Relaxed structures: GeTi3O8

In GeTi3O8, a fraction x of the Ti atoms was replaced by Sn. Every composition used one cell of 12 atoms with 3 of these sites, and the atoms and the lattice relaxed.

GeTiSn2O8 (R3m), unstable to distortion according to a learned potential, relaxed in PBEsol (VASP):
{"group": "R3m", "cell": {"a": 5.997, "c": 29.557}, "sites": [["Ge", "3a", 0, 0, 0.6246], ["O", "3a", 0, 0, 0.1868], ["O", "3a", 0, 0, 0.6831], ["O", "9b", 0.1727, 0.3453, 0.7709], ["O", "9b", 0.1755, 0.351, 0.2724], ["Sn", "3a", 0, 0, 0.2519], ["Sn", "3a", 0, 0, 0.7477], ["Ti", "3a", 0, 0, 0.1258]]}
